Computed properties of Ti3Ir3GeSi2 (P-62m)

This crystal was modelled from Ti3Co3GeSi2 (P-62m; itself made from TiCoSi by substitution) by replacing Co by Ir.

How was it computed?
GPAW relaxed the cell in LDA, with GPAW's LDA PAW data sets, plane waves to 650 eV, Gaussian smearing of 0.1 eV. That geometry also served for SCAN (VASP). A copy was also relaxed with the machine-learned potential PET-OMat-S.

Computing times, on virtual CPUs of a shared server
Method | k-points | One run
LDA (GPAW) | 7×7×9 | 2.3 min on 4 CPUs
SCAN (VASP) | 7×7×9 | not given
PET-OMat-S | n/a | under 1 s on 1 CPU
One run is the wall time to compute the 9-atom cell from scratch, at fixed geometry with those k-points, plus any analysis of its bands, orbitals and charges, which differs between methods.

The density of states is a broadened average over interpolated bands, and can be 20% or more from the value at the Fermi level itself.

Where are the atoms?
The crystal is hexagonal (P-62m). Its primitive cell in fractional coordinates:
a, b, c = 6.225, 6.225, 3.828 Å; α, β, γ = 90°, 90°, 120°
Si 0.6667 0.3333 0
Si 0.3333 0.6667 0
Ti 0.5712 0.5712 0.5
Ti 0.4288 0 0.5
Ti 0 0.4288 0.5
Ir 0.7439 0 0
Ir 0.2561 0.2561 0
Ir 0 0.7439 0
Ge 0 0 0.5

What is known of its stability?
At 0 K, PET-OMat-S finds a vibration that is very soft or unstable.

What does the calculation predict?
Method | Formation energy (eV/atom) | Volume per atom (Å³) | Bulk modulus (GPa) | Density of states at E_F (states/eV per atom)
LDA | −0.890 | 14.28 | n/a | 0.67
PET-OMat-S | −0.856 | 15.01 | 200 | n/a
SCAN | n/a | n/a | n/a | 0.56

It has no band gap in LDA, and the states at the Fermi level are mainly Ti d and Ir d.